Relaxed structures: Si2GeSn

Films of Si2GeSn with (11-20) faces were cut to different thicknesses. Hydrogen caps every broken bond. The in-plane lattice was held at the bulk's, and all atoms relaxed.

Si2GeSn (R3m), relaxed in PBEsol (VASP):
{"group": "R3m", "cell": {"a": 4.08, "c": 20.005}, "sites": [["Ge", "3a", 0, 0, 0.7562], ["Si", "3a", 0, 0, 0.1264], ["Si", "3a", 0, 0, 0.2434], ["Sn", "3a", 0, 0, 0.624]]}

The (11-20) surface of Si2GeSn (R3m), 4.1 Å film, hydrogen-capped, relaxed in PBEsol (VASP):
16
Lattice="7.0717 0.0029 0 -2.3568 6.6624 0 0 0 17.8578" pbc="T T F"
H -0.404 5.125 6.492
H 4.249 2.139 6.737
H 0.586 2.287 6.677
H 2.724 5.386 6.737
Si 1.298 1.716 7.875
Sn -1.151 5.814 7.886
Si 3.485 2.536 7.974
Ge 3.46 4.931 8.021
Ge 4.638 1.599 9.836
Si 2.307 5.867 9.883
Sn 0.028 2.483 9.972
Si 0.12 5.048 9.982
H 3.902 2.054 11.12
H 3.07 5.47 11.12
H -0.592 5.619 11.18
H 0.774 1.794 11.366

The (11-20) surface of Si2GeSn (R3m), 6.1 Å film, hydrogen-capped, relaxed in PBEsol (VASP):
20
Lattice="7.0717 0.0029 0 -2.3568 6.6624 0 0 0 19.9005" pbc="T T F"
H -0.442 5.109 6.45
H 0.641 2.327 6.639
H 4.293 2.142 6.807
H 2.678 5.349 6.772
Si 1.309 1.721 7.847
Sn -1.168 5.823 7.846
Si 3.501 2.526 8.032
Ge 3.445 4.934 8.055
Ge 4.617 1.612 9.95
Sn 0.04 2.489 9.95
Si 0.094 5.058 9.95
Si 2.301 5.843 9.95
Ge 3.445 4.934 11.845
Si 3.501 2.526 11.869
Si 1.309 1.721 12.053
Sn -1.168 5.823 12.055
H 4.293 2.142 13.094
H 2.678 5.349 13.129
H 0.641 2.327 13.261
H -0.442 5.109 13.45

The (11-20) surface of Si2GeSn (R3m), 8.2 Å film, hydrogen-capped, relaxed in PBEsol (VASP):
24
Lattice="7.0717 0.0029 0 -2.3568 6.6624 0 0 0 21.9432" pbc="T T F"
H -0.466 5.098 6.415
H 0.663 2.337 6.606
H 2.657 5.35 6.824
H 4.321 2.144 6.852
Si 1.31 1.722 7.82
Sn -1.163 5.826 7.818
Si 3.498 2.525 8.058
Ge 3.455 4.934 8.089
Sn 0.026 2.491 9.919
Si 0.104 5.054 9.919
Ge 4.601 1.615 9.994
Si 2.314 5.834 9.996
Si 3.492 2.503 11.947
Ge 3.422 4.946 11.949
Si 1.282 1.723 12.024
Sn -1.152 5.822 12.024
Ge 4.633 1.603 13.854
Si 2.32 5.856 13.885
Sn 0.016 2.495 14.125
Si 0.132 5.053 14.123
H 3.835 2.019 15.119
H 3.143 5.475 15.091
H -0.516 5.669 15.337
H 0.712 1.767 15.529
